Relaxed structures: Sn5Ge4Si

In Sn5Ge4Si, every Ge atom was replaced by C or Pb. Each began in the structure of Sn5Ge4Si, and the atoms and the lattice relaxed within its symmetry.

Sn5Ge4Si (R3m), relaxed in r2SCAN (our DFT code):
{"group": "R3m", "cell": {"a": 4.317, "c": 53.345}, "sites": [["Ge", "3a", 0, 0, 0.1446], ["Ge", "3a", 0, 0, 0.4045], ["Ge", "3a", 0, 0, 0.7514], ["Ge", "3a", 0, 0, 0.7977], ["Si", "3a", 0, 0, 0.9514], ["Sn", "3a", 0, 0, 0.1943], ["Sn", "3a", 0, 0, 0.3548], ["Sn", "3a", 0, 0, 0.5491], ["Sn", "3a", 0, 0, 0.6022], ["Sn", "3a", 0, 0, 0]]}

Sn5Ge4Si (R3m), relaxed in PBEsol (our DFT code):
{"group": "R3m", "cell": {"a": 4.294, "c": 53.437}, "sites": [["Ge", "3a", 0, 0, 0.2023], ["Ge", "3a", 0, 0, 0.2486], ["Ge", "3a", 0, 0, 0.5953], ["Ge", "3a", 0, 0, 0.8556], ["Si", "3a", 0, 0, 0.0486], ["Sn", "3a", 0, 0, 0.0003], ["Sn", "3a", 0, 0, 0.3978], ["Sn", "3a", 0, 0, 0.4506], ["Sn", "3a", 0, 0, 0.6448], ["Sn", "3a", 0, 0, 0.806]]}

Sn5Ge4Si (R3m), relaxed in PBEsol+D3(BJ) (VASP):
{"group": "R3m", "cell": {"a": 4.265, "c": 53.104}, "sites": [["Ge", "3a", 0, 0, 0.1446], ["Ge", "3a", 0, 0, 0.4046], ["Ge", "3a", 0, 0, 0.7514], ["Ge", "3a", 0, 0, 0.7978], ["Si", "3a", 0, 0, 0.9513], ["Sn", "3a", 0, 0, 0.1941], ["Sn", "3a", 0, 0, 0.3551], ["Sn", "3a", 0, 0, 0.5495], ["Sn", "3a", 0, 0, 0.6021], ["Sn", "3a", 0, 0, 0.9997]]}

Sn5Ge4Si (R3m), relaxed in rSCAN (VASP):
{"group": "R3m", "cell": {"a": 4.323, "c": 53.414}, "sites": [["Ge", "3a", 0, 0, 0.1447], ["Ge", "3a", 0, 0, 0.4044], ["Ge", "3a", 0, 0, 0.7514], ["Ge", "3a", 0, 0, 0.7978], ["Si", "3a", 0, 0, 0.9514], ["Sn", "3a", 0, 0, 0], ["Sn", "3a", 0, 0, 0.1944], ["Sn", "3a", 0, 0, 0.3547], ["Sn", "3a", 0, 0, 0.5491], ["Sn", "3a", 0, 0, 0.6022]]}

Sn5Ge4Si (R3m), relaxed in r2SCAN-L (VASP):
{"group": "R3m", "cell": {"a": 4.327, "c": 53.54}, "sites": [["Ge", "3a", 0, 0, 0.2021], ["Ge", "3a", 0, 0, 0.2484], ["Ge", "3a", 0, 0, 0.5954], ["Ge", "3a", 0, 0, 0.8552], ["Si", "3a", 0, 0, 0.0488], ["Sn", "3a", 0, 0, 0.0003], ["Sn", "3a", 0, 0, 0.3979], ["Sn", "3a", 0, 0, 0.4509], ["Sn", "3a", 0, 0, 0.6452], ["Sn", "3a", 0, 0, 0.8057]]}

Sn5Ge4Si (R3m), relaxed in HSE06 (our DFT code):
{"group": "R3m", "cell": {"a": 4.317, "c": 53.217}, "sites": [["Ge", "3a", 0, 0, 0.2021], ["Ge", "3a", 0, 0, 0.2487], ["Ge", "3a", 0, 0, 0.5957], ["Ge", "3a", 0, 0, 0.8552], ["Si", "3a", 0, 0, 0.0487], ["Sn", "3a", 0, 0, 0], ["Sn", "3a", 0, 0, 0.3978], ["Sn", "3a", 0, 0, 0.4508], ["Sn", "3a", 0, 0, 0.6455], ["Sn", "3a", 0, 0, 0.8054]]}

Sn5Ge4Si (R3m), relaxed in HISS (our DFT code):
{"group": "R3m", "cell": {"a": 4.288, "c": 52.842}, "sites": [["Ge", "3a", 0, 0, 0.2022], ["Ge", "3a", 0, 0, 0.2487], ["Ge", "3a", 0, 0, 0.5957], ["Ge", "3a", 0, 0, 0.8552], ["Si", "3a", 0, 0, 0.0487], ["Sn", "3a", 0, 0, 0.3979], ["Sn", "3a", 0, 0, 0.4509], ["Sn", "3a", 0, 0, 0.6454], ["Sn", "3a", 0, 0, 0.8054], ["Sn", "3a", 0, 0, 0]]}

Sn5Ge4Si (R3m), relaxed in LDA (CP2K):
{"group": "R3m", "cell": {"a": 4.239, "c": 52.244}, "sites": [["Ge", "3a", 0, 0, 0.1448], ["Ge", "3a", 0, 0, 0.4044], ["Ge", "3a", 0, 0, 0.7513], ["Ge", "3a", 0, 0, 0.7979], ["Si", "3a", 0, 0, 0.9513], ["Sn", "3a", 0, 0, 0.0001], ["Sn", "3a", 0, 0, 0.1946], ["Sn", "3a", 0, 0, 0.3546], ["Sn", "3a", 0, 0, 0.549], ["Sn", "3a", 0, 0, 0.602]]}

Sn5Pb4Si (R3m), unstable to distortion according to a learned potential, relaxed in r2SCAN (our DFT code):
{"group": "R3m", "cell": {"a": 4.632, "c": 58.365}, "sites": [["Pb", "3a", 0, 0, 0.2], ["Pb", "3a", 0, 0, 0.2509], ["Pb", "3a", 0, 0, 0.6056], ["Pb", "3a", 0, 0, 0.8453], ["Si", "3a", 0, 0, 0.0504], ["Sn", "3a", 0, 0, 0.0055], ["Sn", "3a", 0, 0, 0.3962], ["Sn", "3a", 0, 0, 0.4453], ["Sn", "3a", 0, 0, 0.6556], ["Sn", "3a", 0, 0, 0.7952]]}

Sn5Pb4Si (R3m), unstable to distortion according to a learned potential, relaxed in PBEsol (our DFT code):
{"group": "R3m", "cell": {"a": 4.607, "c": 58.135}, "sites": [["Pb", "3a", 0, 0, 0.1549], ["Pb", "3a", 0, 0, 0.3943], ["Pb", "3a", 0, 0, 0.7491], ["Pb", "3a", 0, 0, 0.8], ["Si", "3a", 0, 0, 0.9494], ["Sn", "3a", 0, 0, 0.2048], ["Sn", "3a", 0, 0, 0.3444], ["Sn", "3a", 0, 0, 0.5548], ["Sn", "3a", 0, 0, 0.6039], ["Sn", "3a", 0, 0, 0.9944]]}

Sn5Pb4Si (R3m), unstable to distortion according to a learned potential, relaxed in PBEsol+D3(BJ) (VASP):
{"group": "R3m", "cell": {"a": 4.556, "c": 57.526}, "sites": [["Pb", "3a", 0, 0, 0.2001], ["Pb", "3a", 0, 0, 0.2507], ["Pb", "3a", 0, 0, 0.6054], ["Pb", "3a", 0, 0, 0.8454], ["Si", "3a", 0, 0, 0.0506], ["Sn", "3a", 0, 0, 0.0054], ["Sn", "3a", 0, 0, 0.3963], ["Sn", "3a", 0, 0, 0.4454], ["Sn", "3a", 0, 0, 0.6553], ["Sn", "3a", 0, 0, 0.7955]]}

Sn5Pb4Si (R3m), unstable to distortion according to a learned potential, relaxed in rSCAN (VASP):
{"group": "R3m", "cell": {"a": 4.635, "c": 58.356}, "sites": [["Pb", "3a", 0, 0, 0.2], ["Pb", "3a", 0, 0, 0.2508], ["Pb", "3a", 0, 0, 0.6054], ["Pb", "3a", 0, 0, 0.8455], ["Si", "3a", 0, 0, 0.0504], ["Sn", "3a", 0, 0, 0.0054], ["Sn", "3a", 0, 0, 0.3963], ["Sn", "3a", 0, 0, 0.4454], ["Sn", "3a", 0, 0, 0.6554], ["Sn", "3a", 0, 0, 0.7953]]}

Sn5Pb4Si (R3m), unstable to distortion according to a learned potential, relaxed in HSE06 (our DFT code):
{"group": "R3m", "cell": {"a": 4.628, "c": 58.134}, "sites": [["Pb", "3a", 0, 0, 0.1545], ["Pb", "3a", 0, 0, 0.3946], ["Pb", "3a", 0, 0, 0.7491], ["Pb", "3a", 0, 0, 0.8], ["Si", "3a", 0, 0, 0.9496], ["Sn", "3a", 0, 0, 0.2047], ["Sn", "3a", 0, 0, 0.3445], ["Sn", "3a", 0, 0, 0.5546], ["Sn", "3a", 0, 0, 0.6038], ["Sn", "3a", 0, 0, 0.9946]]}

Sn5Pb4Si (R3m), unstable to distortion according to a learned potential, relaxed in HISS (our DFT code):
{"group": "R3m", "cell": {"a": 4.607, "c": 57.329}, "sites": [["Pb", "3a", 0, 0, 0.154], ["Pb", "3a", 0, 0, 0.3951], ["Pb", "3a", 0, 0, 0.749], ["Pb", "3a", 0, 0, 0.8002], ["Si", "3a", 0, 0, 0.9496], ["Sn", "3a", 0, 0, 0.2044], ["Sn", "3a", 0, 0, 0.3448], ["Sn", "3a", 0, 0, 0.5542], ["Sn", "3a", 0, 0, 0.6037], ["Sn", "3a", 0, 0, 0.995]]}

Sn5Pb4Si (R3m), unstable to distortion according to a learned potential, relaxed in LDA (CP2K):
{"group": "R3m", "cell": {"a": 4.523, "c": 56.075}, "sites": [["Pb", "3a", 0, 0, 0.1999], ["Pb", "3a", 0, 0, 0.2509], ["Pb", "3a", 0, 0, 0.604], ["Pb", "3a", 0, 0, 0.8468], ["Si", "3a", 0, 0, 0.0504], ["Sn", "3a", 0, 0, 0.0045], ["Sn", "3a", 0, 0, 0.3965], ["Sn", "3a", 0, 0, 0.4463], ["Sn", "3a", 0, 0, 0.6544], ["Sn", "3a", 0, 0, 0.7964]]}
